Relaxed structures: InTaO2

Hydrostatic pressure was applied to InTaO2. The atoms and the lattice relaxed at each pressure.

InTaO2 (R-3m), at 5 GPa, relaxed in PBEsol (VASP):
{"group": "R-3m", "cell": {"a": 2.936, "c": 21.746}, "sites": [["In", "3a", 0, 0, 0], ["O", "6c", 0, 0, 0.2241], ["Ta", "3b", 0, 0, 0.5]]}

InTaO2 (R-3m), at 10 GPa, relaxed in PBEsol (VASP):
{"group": "R-3m", "cell": {"a": 2.895, "c": 21.193}, "sites": [["In", "3a", 0, 0, 0], ["O", "6c", 0, 0, 0.227], ["Ta", "3b", 0, 0, 0.5]]}

InTaO2 (R-3m), at 15 GPa, relaxed in PBEsol (VASP):
{"group": "R-3m", "cell": {"a": 2.865, "c": 20.845}, "sites": [["In", "3a", 0, 0, 0], ["O", "6c", 0, 0, 0.2288], ["Ta", "3b", 0, 0, 0.5]]}
